Relaxed structures: HgZnTe2

In HgZnTe2, every Te atom was replaced by O, S or Se. Each began in the structure of HgZnTe2, and the atoms and the lattice relaxed within its symmetry.

HgZnO2 (P3m1), relaxed in PBEsol (VASP):
{"group": "P3m1", "cell": {"a": 3.335, "c": 5.922}, "sites": [["Hg", "1c", "2/3", "1/3", 0.5252], ["O", "1b", "1/3", "2/3", 0.3251], ["O", "1c", "2/3", "1/3", 0.8972], ["Zn", "1b", "1/3", "2/3", 0.0024]]}
